Relaxed structures: NbWSe3Te

Biaxial strain was applied to NbWSe3Te in the (0001) plane. Positive strain is tensile. Indices refer to the conventional cell of the ordered crystal (P3m1). The atoms and the rest of the lattice relaxed, so that the only stress is the imposed one.

NbWSe3Te (P3m1), +0.75% biaxial strain in the (0001) plane, relaxed in PBE+D3(BJ) (GPAW):
{"group": "P3m1", "cell": {"a": 3.412, "c": 12.94}, "sites": [["Nb", "1a", 0, 0, 0.2631], ["Se", "1a", 0, 0, 0.6183], ["Se", "1a", 0, 0, 0.8713], ["Se", "1b", "1/3", "2/3", 0.3906], ["Te", "1b", "1/3", "2/3", 0.1121], ["W", "1b", "1/3", "2/3", 0.7446]]}

NbWSe3Te (P3m1), +1.5% biaxial strain in the (0001) plane, relaxed in PBE+D3(BJ) (GPAW):
{"group": "P3m1", "cell": {"a": 3.437, "c": 12.903}, "sites": [["Nb", "1a", 0, 0, 0.263], ["Se", "1a", 0, 0, 0.6187], ["Se", "1a", 0, 0, 0.8711], ["Se", "1b", "1/3", "2/3", 0.39], ["Te", "1b", "1/3", "2/3", 0.1124], ["W", "1b", "1/3", "2/3", 0.7448]]}

NbWSe3Te (P3m1), +2.25% biaxial strain in the (0001) plane, relaxed in PBE+D3(BJ) (GPAW):
{"group": "P3m1", "cell": {"a": 3.463, "c": 12.865}, "sites": [["Nb", "1a", 0, 0, 0.2629], ["Se", "1a", 0, 0, 0.6192], ["Se", "1a", 0, 0, 0.871], ["Se", "1b", "1/3", "2/3", 0.3893], ["Te", "1b", "1/3", "2/3", 0.1126], ["W", "1b", "1/3", "2/3", 0.745]]}

NbWSe3Te (P3m1), +2.25% biaxial strain in the (0001) plane, other dimensions held, relaxed in PBE+D3(BJ) (GPAW):
{"group": "P3m1", "cell": {"a": 3.463, "c": 12.982}, "sites": [["Nb", "1a", 0, 0, 0.263], ["Se", "1a", 0, 0, 0.62], ["Se", "1a", 0, 0, 0.8698], ["Se", "1b", "1/3", "2/3", 0.3885], ["Te", "1b", "1/3", "2/3", 0.1138], ["W", "1b", "1/3", "2/3", 0.7449]]}
